Relaxed structures: MgCN2

Superlattices of MgCN2 and ZnCN2 were built with (0001) interfaces. Each has n planes of Mg and then n of Zn, and n was varied. Each stands free: its atoms and lattice relaxed, so the two kinds of layer share one in-plane lattice. The two pure crystals are given unstrained, in the same structure.

MgCN2 (R-3m), relaxed in LDA (SIESTA):
{"group": "R-3m", "cell": {"a": 3.222, "c": 14.18}, "sites": [["C", "3b", 0, 0, 0.5], ["Mg", "3a", 0, 0, 0], ["N", "6c", 0, 0, 0.4121]]}

MgZnC2N4 (R-3m), 1 + 1 superlattice, relaxed in r2SCAN (VASP):
{"group": "R-3m", "cell": {"a": 3.248, "c": 28.148}, "sites": [["C", "6c", 0, 0, 0.2503], ["Mg", "3b", 0, 0, 0.5], ["N", "6c", 0, 0, 0.2067], ["N", "6c", 0, 0, 0.2939], ["Zn", "3a", 0, 0, 0]]}

MgZnC2N4 (R-3m), 1 + 1 superlattice, relaxed in LDA (SIESTA):
{"group": "R-3m", "cell": {"a": 3.197, "c": 28.199}, "sites": [["C", "6c", 0, 0, 0.2506], ["Mg", "3b", 0, 0, 0.5], ["N", "6c", 0, 0, 0.2064], ["N", "6c", 0, 0, 0.2949], ["Zn", "3a", 0, 0, 0]]}

MgZnC2N4 (R-3m), 2 + 2 superlattice, relaxed in r2SCAN (VASP):
{"group": "R-3m", "cell": {"a": 3.248, "c": 56.296}, "sites": [["C", "3a", 0, 0, 0], ["C", "3b", 0, 0, 0.5], ["C", "6c", 0, 0, 0.2503], ["Mg", "6c", 0, 0, 0.1248], ["N", "6c", 0, 0, 0.0218], ["N", "6c", 0, 0, 0.2285], ["N", "6c", 0, 0, 0.2721], ["N", "6c", 0, 0, 0.4782], ["Zn", "6c", 0, 0, 0.3748]]}
